Relaxed structures: RuFeCoSi

In RuFeCoSi, every Ru atom was replaced by Mn, Rh or Ir. Each began in the structure of RuFeCoSi, and the atoms and the lattice relaxed within its symmetry.

MnFeCoSi (F-43m), held on the lattice of RuFeCoSi, spin-polarized, relaxed in LDA (VASP):
{"group": "F-43m", "cell": {"a": 5.664}, "sites": [["Co", "4d", 0.25, 0.25, 0.75], ["Fe", "4a", 0, 0, 0], ["Mn", "4c", 0.25, 0.25, 0.25], ["Si", "4b", 0, 0, 0.5]]}
